Relaxed structures: GeSi2C3

In GeSi2C3, one Si atom in 12 (3-fold site) was replaced by B or Sb. All runs used one cell of 36 atoms, in which the atoms and the lattice relaxed.

GeSi2C3 (Cm), relaxed in r2SCAN+SOC:
{"group": "Cm", "cell": {"a": 10.469, "b": 3.138, "c": 4.575, "beta": 115.29}, "sites": [["C", "2a", 0.0197, 0, 0.003], ["C", "2a", 0.1673, 0, 0.9704], ["C", "2a", 0.3181, 0, 0.2744], ["Ge", "2a", 0.3468, 0.5, 0.5682], ["Si", "2a", 0.162, 0.5, 0.7271], ["Si", "2a", 0.486, 0, 0.2069]]}

B substituting for Si (3-fold site) in GeSi2C3 (Cm), 1 in 12, relaxed in r2SCAN:
36
Lattice="3.2795 4.6505 4.0938 -3.2795 4.6505 -4.0938 -3.8392 0 8.263" pbc="T T T"
Ge -2.524 4.669 -2.301
C -2.763 3.087 -1.064
C -2.931 6.201 -1.077
C -0.206 3.099 0.01
C -0.249 6.201 -0.021
C -1.861 6.201 0.115
C -1.786 3.081 0.159
Si -2.221 4.65 1.157
Si -2.221 7.751 1.157
Si -2.15 1.55 1.318
Ge 0.756 3.082 1.793
Ge -4.453 4.666 1.762
Ge 0.762 6.201 1.764
C -4.705 3.1 3.018
C 0.517 4.664 3.03
C -4.695 6.201 3.029
B -1.378 1.55 3.27
Si -1.362 4.619 3.276
Si -1.362 7.782 3.276
C -2.081 2.996 4.043
C 3.074 4.652 4.104
C -2.116 6.201 4.12
C -3.678 3.085 4.215
C 1.494 4.67 4.253
C -3.704 6.201 4.251
Si -4.116 1.55 5.253
Si -4.12 4.635 5.263
Si -4.12 7.766 5.263
Ge -1.174 3.085 5.856
Ge -1.138 6.201 5.888
C -1.426 4.65 7.112
Si -3.292 1.55 7.408
Si -3.299 4.647 7.404
Si -3.299 7.754 7.404
C 1.198 4.755 8.137
C -0.399 4.666 8.309

B substituting for Si (3-fold site) in GeSi2C3 (Cm), 1 in 12, relaxed in PBEsol:
36
Lattice="3.2641 4.6336 4.0887 -3.2641 4.6336 -4.0887 -3.8369 0 8.2652" pbc="T T T"
Ge -2.52 4.653 -2.295
C -2.743 3.074 -1.052
C -2.926 6.178 -1.06
C -0.215 3.087 0.013
C -0.271 6.178 -0.026
C -1.859 6.178 0.105
C -1.774 3.067 0.153
Si -2.214 4.631 1.16
Si -2.214 7.725 1.16
Si -2.136 1.545 1.326
Ge 0.744 3.07 1.793
Ge -4.453 4.647 1.765
Ge 0.743 6.178 1.756
C -4.685 3.087 3.03
C 0.521 4.648 3.037
C -4.674 6.178 3.042
B -1.376 1.545 3.286
Si -1.356 4.6 3.284
Si -1.356 7.756 3.284
C -2.085 2.973 4.035
C 3.05 4.635 4.101
C -2.125 6.178 4.119
C -3.661 3.071 4.204
C 1.49 4.656 4.241
C -3.692 6.178 4.244
Si -4.109 1.545 5.256
Si -4.108 4.615 5.264
Si -4.108 7.741 5.264
Ge -1.189 3.075 5.854
Ge -1.149 6.178 5.882
C -1.421 4.635 7.118
Si -3.284 1.545 7.417
Si -3.293 4.63 7.412
Si -3.293 7.726 7.412
C 1.179 4.75 8.124
C -0.397 4.651 8.293

B substituting for Si (3-fold site) in GeSi2C3 (Cm), 1 in 12, relaxed in r2SCAN+SOC:
36
Lattice="3.2795 4.6504 4.0936 -3.2795 4.6504 -4.0936 -3.8389 0 8.2623" pbc="T T T"
Ge -2.524 4.668 -2.301
C -2.763 3.087 -1.064
C -2.931 6.201 -1.077
C -0.206 3.099 0.01
C -0.249 6.201 -0.021
C -1.861 6.201 0.115
C -1.786 3.081 0.16
Si -2.221 4.65 1.156
Si -2.221 7.751 1.156
Si -2.149 1.55 1.318
Ge 0.756 3.082 1.793
Ge -4.453 4.666 1.762
Ge 0.762 6.201 1.764
C -4.705 3.1 3.018
C 0.517 4.663 3.029
C -4.695 6.201 3.029
B -1.377 1.55 3.269
Si -1.362 4.619 3.276
Si -1.362 7.782 3.276
C -2.081 2.996 4.043
C 3.074 4.652 4.104
C -2.116 6.201 4.12
C -3.678 3.085 4.215
C 1.494 4.669 4.253
C -3.704 6.201 4.251
Si -4.116 1.55 5.253
Si -4.12 4.635 5.263
Si -4.12 7.766 5.263
Ge -1.173 3.085 5.856
Ge -1.138 6.201 5.888
C -1.425 4.65 7.111
Si -3.292 1.55 7.408
Si -3.299 4.647 7.403
Si -3.299 7.754 7.403
C 1.198 4.755 8.136
C -0.398 4.666 8.308

Sb substituting for Si (3-fold site) in GeSi2C3 (Cm), 1 in 12, relaxed in r2SCAN:
36
Lattice="3.3045 4.7402 4.1296 -3.3045 4.7402 -4.1296 -3.9493 0 8.3995" pbc="T T T"
Ge -2.5 4.704 -2.38
C -2.598 6.32 -1.205
C -2.839 3.171 -1.112
C -0.207 3.161 -0.027
C -0.164 6.32 0
C -1.82 3.172 0.13
C -1.753 6.32 0.121
Si -2.256 4.751 1.15
Si -2.256 7.89 1.15
Ge 0.805 3.196 1.75
Ge 0.767 6.32 1.798
Ge -4.507 4.722 1.895
C 0.466 4.729 3.017
C -4.791 3.163 3.119
C -4.799 6.32 3.095
Sb -1.383 1.58 3.333
Si -1.446 4.779 3.332
Si -1.446 7.861 3.332
C 3.097 4.739 4.102
C -2.192 6.32 4.194
C -2.261 3.31 4.276
C 1.485 4.728 4.259
C -3.805 6.32 4.347
C -3.827 3.174 4.381
Si 0.977 6.32 5.164
Si -4.239 1.58 5.392
Si -4.223 4.749 5.377
Si -4.223 7.891 5.377
Ge -1.203 3.178 6.024
Ge -1.23 6.32 6.005
C -1.487 4.738 7.248
Si -3.395 1.58 7.532
Si -3.386 4.745 7.536
Si -3.386 7.896 7.536
C 1.043 4.591 8.405
C -0.523 4.726 8.51

Sb substituting for Si (3-fold site) in GeSi2C3 (Cm), 1 in 12, relaxed in PBEsol:
36
Lattice="3.284 4.7228 4.1214 -3.284 4.7228 -4.1214 -3.9563 0 8.408" pbc="T T T"
Ge -2.494 4.685 -2.378
C -2.575 6.297 -1.198
C -2.818 3.162 -1.095
C -0.221 3.15 -0.029
C -0.173 6.297 0.004
C -1.806 3.162 0.122
C -1.742 6.297 0.114
Si -2.249 4.735 1.154
Si -2.249 7.86 1.154
Ge 0.79 3.186 1.744
Ge 0.75 6.297 1.799
Ge -4.506 4.704 1.905
C 0.466 4.71 3.026
C -4.776 3.152 3.141
C -4.783 6.297 3.113
Sb -1.381 1.574 3.331
Si -1.441 4.761 3.343
Si -1.441 7.833 3.343
C 3.063 4.721 4.093
C 1.478 4.709 4.244
C -2.208 6.297 4.198
C -2.274 3.296 4.283
C -3.795 6.297 4.34
C -3.82 3.16 4.38
Si 0.951 6.297 5.15
Si -4.236 1.574 5.402
Si -4.217 4.735 5.385
Si -4.217 7.859 5.385
Ge -1.222 3.167 6.026
Ge -1.258 6.297 6.009
C -1.492 4.719 7.262
Si -3.396 1.574 7.548
Si -3.388 4.728 7.552
Si -3.388 7.866 7.552
C 1.01 4.575 8.404
C -0.536 4.711 8.501

Sb substituting for Si (3-fold site) in GeSi2C3 (Cm), 1 in 12, relaxed in r2SCAN+SOC:
36
Lattice="3.3048 4.7412 4.1288 -3.3048 4.7412 -4.1288 -3.9483 0 8.3969" pbc="T T T"
Ge -2.5 4.705 -2.379
C -2.598 6.322 -1.205
C -2.839 3.172 -1.113
C -0.207 3.162 -0.027
C -0.165 6.322 0
C -1.82 3.173 0.13
C -1.753 6.322 0.121
Si -2.256 4.752 1.15
Si -2.256 7.892 1.15
Ge 0.805 3.197 1.75
Ge 0.767 6.322 1.797
Ge -4.507 4.723 1.894
C 0.466 4.73 3.016
C -4.791 3.163 3.117
C -4.798 6.322 3.094
Sb -1.383 1.58 3.332
Si -1.446 4.78 3.331
Si -1.446 7.863 3.331
C 3.097 4.74 4.102
C -2.192 6.322 4.193
C -2.261 3.311 4.274
C 1.485 4.729 4.258
C -3.804 6.322 4.345
C -3.827 3.175 4.379
Si 0.978 6.322 5.163
Si -4.238 1.58 5.39
Si -4.222 4.75 5.375
Si -4.222 7.893 5.375
Ge -1.202 3.179 6.022
Ge -1.229 6.322 6.003
C -1.486 4.739 7.246
Si -3.394 1.58 7.53
Si -3.385 4.746 7.534
Si -3.385 7.897 7.534
C 1.044 4.591 8.403
C -0.522 4.727 8.508
